Relaxed structures: BiFeO3

In BiFeO3, one Bi atom in 8 was replaced by V or Pt. All runs used one cell of 40 atoms, in which the atoms and the lattice relaxed.

V substituting for Bi in BiFeO3 (R3c), 1 in 8, spin-polarized, relaxed in r2SCAN:
{"group": "R3", "cell": {"a": 11.04, "c": 13.815}, "sites": [["Bi", "3a", 0, 0, 0.5019], ["Bi", "9b", 0.1647, 0.3343, 0.336], ["Bi", "9b", 0.17, 0.8297, 0.8361], ["Fe", "3a", 0, 0, 0.2797], ["Fe", "3a", 0, 0, 0.7781], ["Fe", "9b", 0.0069, 0.5044, 0.7771], ["Fe", "9b", 0.1688, 0.3412, 0.613], ["O", "9b", 0.0463, 0.6701, 0.2124], ["O", "9b", 0.0465, 0.3723, 0.7144], ["O", "9b", 0.0534, 0.8738, 0.7164], ["O", "9b", 0.0566, 0.1769, 0.2168], ["O", "9b", 0.1207, 0.4457, 0.2156], ["O", "9b", 0.1492, 0.0317, 0.8855], ["O", "9b", 0.1528, 0.6745, 0.713], ["O", "9b", 0.161, 0.1136, 0.382], ["V", "3a", 0, 0, 0.9789]]}

V substituting for Bi in BiFeO3 (R3c), 1 in 8, spin-polarized, relaxed in PBEsol:
{"group": "R3", "cell": {"a": 10.974, "c": 13.628}, "sites": [["Bi", "3a", 0, 0, 0.5041], ["Bi", "9b", 0.167, 0.8326, 0.3384], ["Bi", "9b", 0.1702, 0.8282, 0.8393], ["Fe", "3a", 0, 0, 0.2786], ["Fe", "3a", 0, 0, 0.7768], ["Fe", "9b", 0.0084, 0.5045, 0.7754], ["Fe", "9b", 0.1664, 0.3415, 0.6132], ["O", "9b", 0.0439, 0.669, 0.2126], ["O", "9b", 0.0454, 0.371, 0.7134], ["O", "9b", 0.0528, 0.8725, 0.7166], ["O", "9b", 0.0563, 0.1771, 0.2161], ["O", "9b", 0.1227, 0.4479, 0.2142], ["O", "9b", 0.1472, 0.029, 0.8868], ["O", "9b", 0.1595, 0.6736, 0.7118], ["O", "9b", 0.1627, 0.1168, 0.3805], ["V", "3a", 0, 0, 0.979]]}

V substituting for Bi in BiFeO3 (R3c), 1 in 8, spin-polarized, relaxed in r2SCAN+rVV10:
{"group": "R3", "cell": {"a": 11.006, "c": 13.696}, "sites": [["Bi", "3a", 0, 0, 0.5039], ["Bi", "9b", 0.1643, 0.3339, 0.3381], ["Bi", "9b", 0.1693, 0.3399, 0.8379], ["Fe", "3a", 0, 0, 0.2797], ["Fe", "3a", 0, 0, 0.7774], ["Fe", "9b", 0.0071, 0.5052, 0.7773], ["Fe", "9b", 0.169, 0.3411, 0.6129], ["O", "9b", 0.0456, 0.6701, 0.2117], ["O", "9b", 0.0462, 0.3723, 0.7139], ["O", "9b", 0.0538, 0.8736, 0.7154], ["O", "9b", 0.0564, 0.1773, 0.2169], ["O", "9b", 0.1212, 0.446, 0.2149], ["O", "9b", 0.1494, 0.0314, 0.8843], ["O", "9b", 0.1544, 0.6745, 0.7124], ["O", "9b", 0.1609, 0.1143, 0.3816], ["V", "3a", 0, 0, 0.98]]}

Pt substituting for Bi in BiFeO3 (R3c), 1 in 8, spin-polarized, relaxed in r2SCAN (doubtful):
{"group": "R3", "cell": {"a": 11.062, "c": 13.857}, "sites": [["Bi", "3a", 0, 0, 0.5002], ["Bi", "9b", 0.0004, 0.4989, 0.0028], ["Bi", "9b", 0.17, 0.8294, 0.8367], ["Fe", "3a", 0, 0, 0.2787], ["Fe", "3a", 0, 0, 0.777], ["Fe", "9b", 0.0068, 0.5029, 0.7776], ["Fe", "9b", 0.1662, 0.3368, 0.6137], ["O", "9b", 0.0476, 0.3702, 0.7157], ["O", "9b", 0.0477, 0.6701, 0.2133], ["O", "9b", 0.0513, 0.871, 0.7162], ["O", "9b", 0.0565, 0.1769, 0.2166], ["O", "9b", 0.1214, 0.4458, 0.2165], ["O", "9b", 0.1497, 0.671, 0.7122], ["O", "9b", 0.1535, 0.0306, 0.8824], ["O", "9b", 0.1612, 0.1119, 0.3815], ["Pt", "3a", 0, 0, 0.9823]]}

Pt substituting for Bi in BiFeO3 (R3c), 1 in 8, spin-polarized, relaxed in PBEsol:
{"group": "R3", "cell": {"a": 11.003, "c": 13.68}, "sites": [["Bi", "3a", 0, 0, 0.5024], ["Bi", "9b", 0.0014, 0.5014, 0.0059], ["Bi", "9b", 0.1696, 0.8271, 0.8392], ["Fe", "3a", 0, 0, 0.2772], ["Fe", "3a", 0, 0, 0.7745], ["Fe", "9b", 0.0078, 0.5024, 0.7768], ["Fe", "9b", 0.1632, 0.3354, 0.6129], ["O", "9b", 0.0454, 0.6689, 0.2134], ["O", "9b", 0.0466, 0.3682, 0.7149], ["O", "9b", 0.05, 0.8689, 0.7158], ["O", "9b", 0.056, 0.1774, 0.2161], ["O", "9b", 0.1241, 0.4476, 0.2149], ["O", "9b", 0.1521, 0.0282, 0.8843], ["O", "9b", 0.1561, 0.6682, 0.7114], ["O", "9b", 0.163, 0.1147, 0.3805], ["Pt", "3a", 0, 0, 0.9813]]}

Pt substituting for Bi in BiFeO3 (R3c), 1 in 8, spin-polarized, relaxed in r2SCAN+rVV10 (doubtful: the cells may be in different spin or electronic states, so their differences needn't come from the stated change):
{"group": "R3", "cell": {"a": 11.048, "c": 13.706}, "sites": [["Bi", "3a", 0, 0, 0.503], ["Bi", "9b", 0, 0.4986, 0.0048], ["Bi", "9b", 0.1694, 0.8277, 0.8377], ["Fe", "3a", 0, 0, 0.2787], ["Fe", "3a", 0, 0, 0.7759], ["Fe", "9b", 0.005, 0.5013, 0.7778], ["Fe", "9b", 0.1664, 0.3373, 0.6126], ["O", "9b", 0.047, 0.3707, 0.7147], ["O", "9b", 0.0479, 0.6712, 0.2123], ["O", "9b", 0.052, 0.8728, 0.7152], ["O", "9b", 0.0555, 0.1771, 0.2166], ["O", "9b", 0.1231, 0.4463, 0.2154], ["O", "9b", 0.1474, 0.6726, 0.7135], ["O", "9b", 0.1542, 0.0336, 0.8827], ["O", "9b", 0.1607, 0.1129, 0.3811], ["Pt", "3a", 0, 0, 0.9827]]}
